Relaxed structures: PbGe2Se3

In PbGe2Se3, every Se atom was replaced by S or Te. Each began in the structure of PbGe2Se3, and the atoms and the lattice relaxed within its symmetry.

PbGe2S3 (P21/m), held on the lattice of PbGe2Se3, relaxed in PBEsol (VASP):
{"group": "P2_1/m", "cell": {"a": 6.909, "b": 3.992, "c": 10.661, "beta": 102.58}, "sites": [["Ge", "2e", 0.2666, 0.75, 0.9901], ["Ge", "2e", 0.4812, 0.75, 0.6399], ["Pb", "2e", 0.0146, 0.75, 0.2979], ["S", "2e", 0.1283, 0.25, 0.1534], ["S", "2e", 0.2985, 0.25, 0.5116], ["S", "2e", 0.3674, 0.25, 0.8649]]}

PbGe2S3 (P21/m), held on the lattice of PbGe2Se3, relaxed in r2SCAN (VASP) (doubtful: it relaxed to a cell whose proportions differ from the given one's by over 8%):
{"group": "P2_1/m", "cell": {"a": 7.294, "b": 3.98, "c": 11.52, "beta": 103.22}, "sites": [["Ge", "2e", 0.2458, 0.75, 0.975], ["Ge", "2e", 0.4783, 0.75, 0.6229], ["Pb", "2e", 0.004, 0.25, 0.7156], ["S", "2e", 0.0922, 0.25, 0.1507], ["S", "2e", 0.3101, 0.25, 0.5116], ["S", "2e", 0.3482, 0.25, 0.8684]]}
